Relaxed structures: KInP

In KInP, a fraction x of the P atoms was replaced by As. Every composition used one cell of 12 atoms with 4 of these sites, and the atoms and the lattice relaxed.

KInP (P-1), relaxed in HSE06:
{"group": "P-1", "cell": {"a": 4.221, "b": 5.865, "c": 7.728, "alpha": 79.96, "beta": 89.99, "gamma": 68.91}, "sites": [["In", "2i", 0.3773, 0.2454, 0.0499], ["K", "2i", 0.1205, 0.7588, 0.3362], ["P", "2i", 0.1826, 0.6348, 0.7803]]}

KInP (started in P-1), relaxed in r2SCAN:
{"group": "C2/m", "cell": {"a": 10.963, "b": 4.227, "c": 7.691, "beta": 100.83}, "sites": [["In", "4i", 0.1224, 0.5, 0.9496], ["K", "4i", 0.1201, 0, 0.3346], ["P", "4i", 0.1826, 0, 0.779]]}

KInP (P-1), relaxed in r2SCAN+D3(BJ):
{"group": "P-1", "cell": {"a": 4.195, "b": 5.839, "c": 7.615, "alpha": 79.78, "beta": 89.98, "gamma": 68.95}, "sites": [["In", "2i", 0.3779, 0.2441, 0.051], ["K", "2i", 0.1194, 0.7607, 0.3351], ["P", "2i", 0.1825, 0.6351, 0.7765]]}

K4In4AsP3 (P1), relaxed in r2SCAN:
12
Lattice="-5.5047 2.1284 -0.0035 5.5049 6.3858 0.0087 1.456 4.2525 -7.5927" pbc="T T T"
In 0.035 6.374 -7.194
In 0.043 10.645 -7.187
P -0.883 4.249 -5.912
P -0.866 8.512 -5.917
K -3.214 6.387 -5.1
K 2.297 8.501 -5.046
K -0.857 4.231 -2.55
K 4.695 6.412 -2.534
As 2.321 4.263 -1.734
P 2.334 8.512 -1.642
In 1.419 2.104 -0.357
In 1.413 6.412 -0.352

K4In4AsP3 (P1), relaxed in r2SCAN+D3(BJ):
12
Lattice="-5.4727 2.1121 0.0006 5.4728 6.3367 0.0067 1.4523 4.2179 -7.5115" pbc="T T T"
In 0.041 6.324 -7.111
In 0.049 10.56 -7.103
P -0.876 4.214 -5.829
P -0.86 8.444 -5.832
K -3.197 6.335 -5.042
K 2.281 8.433 -4.984
K -0.845 4.198 -2.524
K 4.674 6.364 -2.513
As 2.312 4.23 -1.736
P 2.324 8.447 -1.642
In 1.408 2.089 -0.358
In 1.402 6.361 -0.352

K2In2AsP (P-1), relaxed in r2SCAN:
{"group": "P-1", "cell": {"a": 5.929, "b": 8.484, "c": 8.868, "alpha": 118.15, "beta": 91.23, "gamma": 109.5}, "sites": [["As", "2i", 0.1169, 0.4763, 0.7717], ["In", "2i", 0.0389, 0.2819, 0.95], ["In", "2i", 0.4533, 0.2095, 0.0491], ["K", "2i", 0.0137, 0.7796, 0.6715], ["K", "2i", 0.4854, 0.7312, 0.3361], ["P", "2i", 0.3846, 0.0166, 0.2177]]}

K2In2AsP (P-1), relaxed in r2SCAN+D3(BJ):
{"group": "P-1", "cell": {"a": 5.893, "b": 8.425, "c": 8.779, "alpha": 118.25, "beta": 91.13, "gamma": 109.59}, "sites": [["As", "2i", 0.1157, 0.475, 0.7689], ["In", "2i", 0.0392, 0.2817, 0.9494], ["In", "2i", 0.4534, 0.2102, 0.0498], ["K", "2i", 0.0132, 0.78, 0.6715], ["K", "2i", 0.4865, 0.7314, 0.337], ["P", "2i", 0.3854, 0.0178, 0.2202]]}

K4In4As3P (P1), relaxed in r2SCAN:
12
Lattice="-5.5536 2.1592 -0.0052 5.5539 6.4782 0.0105 1.4666 4.3141 -7.6675" pbc="T T T"
In 0.044 6.501 -7.268
In 0.049 10.764 -7.268
P -0.885 8.635 -6.002
As -0.871 4.309 -5.914
K -3.215 6.497 -5.144
K 2.293 8.609 -5.141
K 4.705 6.488 -2.571
K -0.841 4.312 -2.524
As 2.352 4.322 -1.727
As 2.333 8.635 -1.713
In 1.423 2.168 -0.351
In 1.414 6.47 -0.352

K4In4As3P (P1), relaxed in r2SCAN+D3(BJ):
12
Lattice="-5.5212 2.1423 -0.0009 5.5213 6.4273 0.0082 1.4631 4.2784 -7.5814" pbc="T T T"
In 0.05 6.446 -7.18
In 0.056 10.679 -7.178
P -0.878 8.565 -5.912
As -0.865 4.273 -5.825
K -3.199 6.445 -5.08
K 2.278 8.538 -5.079
K 4.685 6.437 -2.551
K -0.829 4.279 -2.493
As 2.343 4.289 -1.728
As 2.323 8.568 -1.715
In 1.413 2.15 -0.353
In 1.404 6.419 -0.352

KInAs (P-1), relaxed in HSE06:
{"group": "P-1", "cell": {"a": 4.347, "b": 5.983, "c": 7.9, "alpha": 80.07, "beta": 89.98, "gamma": 68.7}, "sites": [["As", "2i", 0.1811, 0.638, 0.7767], ["In", "2i", 0.3789, 0.2423, 0.0481], ["K", "2i", 0.1203, 0.759, 0.3316]]}

KInAs (P-1), relaxed in r2SCAN:
{"group": "P-1", "cell": {"a": 4.35, "b": 5.988, "c": 7.842, "alpha": 79.99, "beta": 89.98, "gamma": 68.7}, "sites": [["As", "2i", 0.181, 0.638, 0.7748], ["In", "2i", 0.3791, 0.2418, 0.0488], ["K", "2i", 0.1197, 0.7601, 0.3296]]}

KInAs (P-1), relaxed in r2SCAN+D3(BJ):
{"group": "P-1", "cell": {"a": 4.316, "b": 5.951, "c": 7.756, "alpha": 79.85, "beta": 89.97, "gamma": 68.75}, "sites": [["As", "2i", 0.1811, 0.6383, 0.772], ["In", "2i", 0.3793, 0.2412, 0.0495], ["K", "2i", 0.1191, 0.7611, 0.3299]]}
